Relaxed structures: SbNi2AlO6

Biaxial strain was applied to SbNi2AlO6 in the (0001) plane. Positive strain is tensile. Indices refer to the conventional cell of the ordered crystal (R3). The atoms and the rest of the lattice relaxed, so that the only stress is the imposed one.

SbNi2AlO6 (R3), -1% biaxial strain in the (0001) plane, spin-polarized, relaxed in PBE (VASP):
{"group": "R3", "cell": {"a": 5.045, "c": 13.785}, "sites": [["Al", "3a", 0, 0, 0.1975], ["Ni", "3a", 0, 0, 0.4952], ["Ni", "3a", 0, 0, 0.9958], ["O", "9b", 0.0369, 0.6914, 0.2638], ["O", "9b", 0.0437, 0.3629, 0.7671], ["Sb", "3a", 0, 0, 0.6953]]}

SbNi2AlO6 (R3), +1% biaxial strain in the (0001) plane, spin-polarized, relaxed in PBE (VASP):
{"group": "R3", "cell": {"a": 5.147, "c": 13.546}, "sites": [["Al", "3a", 0, 0, 0.8012], ["Ni", "3a", 0, 0, 0.0051], ["Ni", "3a", 0, 0, 0.5066], ["O", "9b", 0.0134, 0.6409, 0.0693], ["O", "9b", 0.0161, 0.3035, 0.8997], ["Sb", "3a", 0, 0, 0.3037]]}

SbNi2AlO6 (R3), +2% biaxial strain in the (0001) plane, spin-polarized, relaxed in PBE (VASP):
{"group": "R3", "cell": {"a": 5.198, "c": 13.433}, "sites": [["Al", "3a", 0, 0, 0.1995], ["Ni", "3a", 0, 0, 0.4926], ["Ni", "3a", 0, 0, 0.9946], ["O", "9b", 0.0403, 0.693, 0.264], ["O", "9b", 0.0469, 0.3633, 0.7669], ["Sb", "3a", 0, 0, 0.6968]]}

SbNi2AlO6 (R3), +2% biaxial strain in the (0001) plane, other dimensions held, spin-polarized, relaxed in PBE (VASP):
{"group": "R3", "cell": {"a": 5.198, "c": 13.665}, "sites": [["Al", "3a", 0, 0, 0.1992], ["Ni", "3a", 0, 0, 0.4935], ["Ni", "3a", 0, 0, 0.9955], ["O", "9b", 0.041, 0.6934, 0.264], ["O", "9b", 0.047, 0.3627, 0.7667], ["Sb", "3a", 0, 0, 0.6961]]}
